Relaxed structures: V5Al

Hydrostatic pressure was applied to V5Al. The atoms and the lattice relaxed at each pressure.

V5Al (Cmmm), relaxed in LDA (VASP):
{"group": "Cmmm", "cell": {"a": 4.269, "b": 12.124, "c": 3.002}, "sites": [["Al", "2c", 0, 0.5, 0.5], ["V", "2a", 0, 0, 0], ["V", "4i", 0, 0.3198, 0], ["V", "4j", 0, 0.162, 0.5]]}

V5Al (Cmmm), relaxed in rMS-RPBEl (VASP):
{"group": "Cmmm", "cell": {"a": 4.313, "b": 12.412, "c": 3.08}, "sites": [["Al", "2c", 0, 0.5, 0.5], ["V", "2a", 0, 0, 0], ["V", "4i", 0, 0.3216, 0], ["V", "4j", 0, 0.162, 0.5]]}

V5Al (Cmmm), relaxed in HISS (our DFT code):
{"group": "Cmmm", "cell": {"a": 4.331, "b": 12.164, "c": 3.029}, "sites": [["Al", "2c", 0, 0.5, 0.5], ["V", "2a", 0, 0, 0], ["V", "4i", 0, 0.3176, 0], ["V", "4j", 0, 0.1624, 0.5]]}

V5Al (Cmmm), at 5 GPa, relaxed in r2SCAN (our DFT code):
{"group": "Cmmm", "cell": {"a": 4.28, "b": 12.259, "c": 3.022}, "sites": [["Al", "2c", 0, 0.5, 0.5], ["V", "2a", 0, 0, 0], ["V", "4i", 0, 0.3209, 0], ["V", "4j", 0, 0.1618, 0.5]]}

V5Al (Cmmm), at 5 GPa, relaxed in PBEsol (our DFT code):
{"group": "Cmmm", "cell": {"a": 4.25, "b": 12.171, "c": 3.004}, "sites": [["Al", "2c", 0, 0.5, 0.5], ["V", "2a", 0, 0, 0], ["V", "4i", 0, 0.3209, 0], ["V", "4j", 0, 0.162, 0.5]]}

V5Al (Cmmm), at 5 GPa, relaxed in rMS-RPBEl (VASP):
{"group": "Cmmm", "cell": {"a": 4.268, "b": 12.312, "c": 3.052}, "sites": [["Al", "2c", 0, 0.5, 0.5], ["V", "2a", 0, 0, 0], ["V", "4i", 0, 0.3219, 0], ["V", "4j", 0, 0.162, 0.5]]}

V5Al (Cmmm), at 5 GPa, relaxed in HSE06 (our DFT code):
{"group": "Cmmm", "cell": {"a": 4.296, "b": 12.174, "c": 3.002}, "sites": [["Al", "2c", 0, 0.5, 0.5], ["V", "2a", 0, 0, 0], ["V", "4i", 0, 0.3189, 0], ["V", "4j", 0, 0.1625, 0.5]]}

V5Al (Cmmm), at 5 GPa, relaxed in HISS (our DFT code):
{"group": "Cmmm", "cell": {"a": 4.295, "b": 12.071, "c": 3.003}, "sites": [["Al", "2c", 0, 0.5, 0.5], ["V", "2a", 0, 0, 0], ["V", "4i", 0, 0.3181, 0], ["V", "4j", 0, 0.1622, 0.5]]}

V5Al (Cmmm), at 10 GPa, relaxed in r2SCAN (our DFT code):
{"group": "Cmmm", "cell": {"a": 4.244, "b": 12.159, "c": 2.999}, "sites": [["Al", "2c", 0, 0.5, 0.5], ["V", "2a", 0, 0, 0], ["V", "4i", 0, 0.3212, 0], ["V", "4j", 0, 0.1617, 0.5]]}

V5Al (Cmmm), at 10 GPa, relaxed in PBEsol (our DFT code):
{"group": "Cmmm", "cell": {"a": 4.208, "b": 12.074, "c": 2.984}, "sites": [["Al", "2c", 0, 0.5, 0.5], ["V", "2a", 0, 0, 0], ["V", "4i", 0, 0.3214, 0], ["V", "4j", 0, 0.1618, 0.5]]}

V5Al (Cmmm), at 10 GPa, relaxed in rMS-RPBEl (VASP):
{"group": "Cmmm", "cell": {"a": 4.23, "b": 12.226, "c": 3.025}, "sites": [["Al", "2c", 0, 0.5, 0.5], ["V", "2a", 0, 0, 0], ["V", "4i", 0, 0.3222, 0], ["V", "4j", 0, 0.1619, 0.5]]}

V5Al (Cmmm), at 10 GPa, relaxed in HSE06 (our DFT code):
{"group": "Cmmm", "cell": {"a": 4.261, "b": 12.087, "c": 2.978}, "sites": [["Al", "2c", 0, 0.5, 0.5], ["V", "2a", 0, 0, 0], ["V", "4i", 0, 0.3193, 0], ["V", "4j", 0, 0.1623, 0.5]]}

V5Al (Cmmm), at 10 GPa, relaxed in HISS (our DFT code):
{"group": "Cmmm", "cell": {"a": 4.262, "b": 11.99, "c": 2.98}, "sites": [["Al", "2c", 0, 0.5, 0.5], ["V", "2a", 0, 0, 0], ["V", "4i", 0, 0.3185, 0], ["V", "4j", 0, 0.1622, 0.5]]}

V5Al (Cmmm), at 15 GPa, relaxed in r2SCAN (our DFT code):
{"group": "Cmmm", "cell": {"a": 4.21, "b": 12.067, "c": 2.979}, "sites": [["Al", "2c", 0, 0.5, 0.5], ["V", "2a", 0, 0, 0], ["V", "4i", 0, 0.3215, 0], ["V", "4j", 0, 0.1616, 0.5]]}

V5Al (Cmmm), at 15 GPa, relaxed in PBEsol (our DFT code):
{"group": "Cmmm", "cell": {"a": 4.167, "b": 11.988, "c": 2.968}, "sites": [["Al", "2c", 0, 0.5, 0.5], ["V", "2a", 0, 0, 0], ["V", "4i", 0, 0.3218, 0], ["V", "4j", 0, 0.1617, 0.5]]}

V5Al (Cmmm), at 15 GPa, relaxed in rMS-RPBEl (VASP):
{"group": "Cmmm", "cell": {"a": 4.182, "b": 12.114, "c": 3.017}, "sites": [["Al", "2c", 0, 0.5, 0.5], ["V", "2a", 0, 0, 0], ["V", "4i", 0, 0.3228, 0], ["V", "4j", 0, 0.1619, 0.5]]}

V5Al (Cmmm), at 15 GPa, relaxed in HSE06 (our DFT code):
{"group": "Cmmm", "cell": {"a": 4.229, "b": 12.004, "c": 2.957}, "sites": [["Al", "2c", 0, 0.5, 0.5], ["V", "2a", 0, 0, 0], ["V", "4i", 0, 0.3197, 0], ["V", "4j", 0, 0.1621, 0.5]]}

V5Al (Cmmm), at 15 GPa, relaxed in HISS (our DFT code):
{"group": "Cmmm", "cell": {"a": 4.233, "b": 11.914, "c": 2.958}, "sites": [["Al", "2c", 0, 0.5, 0.5], ["V", "2a", 0, 0, 0], ["V", "4i", 0, 0.3189, 0], ["V", "4j", 0, 0.1621, 0.5]]}

V5Al (Cmmm), at 20 GPa, relaxed in r2SCAN (our DFT code):
{"group": "Cmmm", "cell": {"a": 4.179, "b": 11.982, "c": 2.96}, "sites": [["Al", "2c", 0, 0.5, 0.5], ["V", "2a", 0, 0, 0], ["V", "4i", 0, 0.3218, 0], ["V", "4j", 0, 0.1614, 0.5]]}

V5Al (Cmmm), at 20 GPa, relaxed in PBEsol (our DFT code):
{"group": "Cmmm", "cell": {"a": 4.127, "b": 11.911, "c": 2.954}, "sites": [["Al", "2c", 0, 0.5, 0.5], ["V", "2a", 0, 0, 0], ["V", "4i", 0, 0.3223, 0], ["V", "4j", 0, 0.1615, 0.5]]}

V5Al (Cmmm), at 20 GPa, relaxed in LDA (VASP):
{"group": "Cmmm", "cell": {"a": 4.098, "b": 11.796, "c": 2.938}, "sites": [["Al", "2c", 0, 0.5, 0.5], ["V", "2a", 0, 0, 0], ["V", "4i", 0, 0.322, 0], ["V", "4j", 0, 0.1613, 0.5]]}

V5Al (Cmmm), at 20 GPa, relaxed in rMS-RPBEl (VASP):
{"group": "Cmmm", "cell": {"a": 4.129, "b": 12.036, "c": 3.009}, "sites": [["Al", "2c", 0, 0.5, 0.5], ["V", "2a", 0, 0, 0], ["V", "4i", 0, 0.3234, 0], ["V", "4j", 0, 0.1616, 0.5]]}

V5Al (Cmmm), at 20 GPa, relaxed in HSE06 (our DFT code):
{"group": "Cmmm", "cell": {"a": 4.2, "b": 11.927, "c": 2.938}, "sites": [["Al", "2c", 0, 0.5, 0.5], ["V", "2a", 0, 0, 0], ["V", "4i", 0, 0.32, 0], ["V", "4j", 0, 0.162, 0.5]]}

V5Al (Cmmm), at 20 GPa, relaxed in HISS (our DFT code):
{"group": "Cmmm", "cell": {"a": 4.206, "b": 11.844, "c": 2.938}, "sites": [["Al", "2c", 0, 0.5, 0.5], ["V", "2a", 0, 0, 0], ["V", "4i", 0, 0.3192, 0], ["V", "4j", 0, 0.162, 0.5]]}
